In7As5Sb2 (I-4m2)

In7As5Sb2 was derived from Al7As5Sb2 (I-4m2; itself made from AlAs by substitution) by replacing Al by In.

How was it computed?
The geometry is from r2SCAN (our DFT code, 500 eV cutoff) under symmetry constraints. Single-point runs followed with the hybrid HSE06 (our DFT code).

Computing times, on virtual CPUs of a shared AMD EPYC server
Method | k-points | One run
r2SCAN (our DFT code) | 5×5×5 | 2.4 min on 1 CPU
CAM-B3LYP (VASP) | 3×3×3 | not given
HSE06 (our DFT code) | 3×3×3 | 88 s on 4 CPUs
One run is the wall time to compute the 14-atom cell from scratch, at fixed geometry with those k-points, plus any analysis of its bands, orbitals and charges, which differs between methods.

Spin-orbit coupling is left out of the properties listed below, though the crystal holds Sb. For the thermal conductivity, force constants were fitted to randomly displaced supercells, with k-meshes of their own, for the phonons' Boltzmann equation with three-phonon, four-phonon and isotope scattering. The crystal is perfect, ordered and at its 0 K volume, and conduction and scattering by electrons are left out. With r2SCAN or PBEsol, half of about 90 measured crystals came within a fifth and nine in ten within a factor of 2, not counting the softest and most anharmonic, for which no value is given. Where a gap was too narrow for Born charges, long-range dipole forces are left out, which in tests changed a value by up to about 10%. A random alloy can conduct several times less than an ordered one, and tens of times less if its masses differ widely. A learned potential lacks long-range dipole forces, and is typically 10 to 25% from DFT. A review of the runs doubts the band gap from CAM-B3LYP (VASP), as the k-mesh, or the interpolation on it, may be too coarse.

Where are the atoms?
The crystal is tetragonal (I-4m2). Its primitive cell in extended XYZ format, in Å:
14
Lattice="0 -4.4241 0 -4.4241 0 0 2.2121 -2.2121 -21.7183" pbc="T T T"
In 0 -4.424 -2.968
In -2.212 -2.212 -5.946
In 0 -4.424 -9.364
In -2.212 -2.212 -12.354
In 0 -4.424 -15.772
In -2.212 -2.212 -18.751
In -2.212 -2.212 0
As 0 -2.212 -4.455
As 0 -2.212 -10.859
As 0 -2.212 -17.263
As -2.212 -4.424 -20.234
As -2.212 -4.424 -1.484
Sb -2.212 -4.424 -7.656
Sb -2.212 -4.424 -14.062

What does the calculation predict?
Property | Method and value
Band gap (eV) | r2SCAN gives 0.00, HSE06 gives 0.15
Formation energy (eV/atom) | r2SCAN gives −0.326
Volume per atom (Å³) | r2SCAN gives 30.36
Mean lattice thermal conductivity at 300 K (W/(m K)) | r2SCAN gives 11.1

It has no band gap in r2SCAN. CAM-B3LYP typically makes a semiconductor's gap 2.5 eV too wide. The hybrid CAM-B3LYP in the program VASP disagrees on the band gap, giving 3.35 eV. PBEsol in our DFT code disagrees on the formation energy, giving −0.138 eV/atom.

What is known of its stability?
At 0 K, r2SCAN finds no imaginary vibration at the zone centre.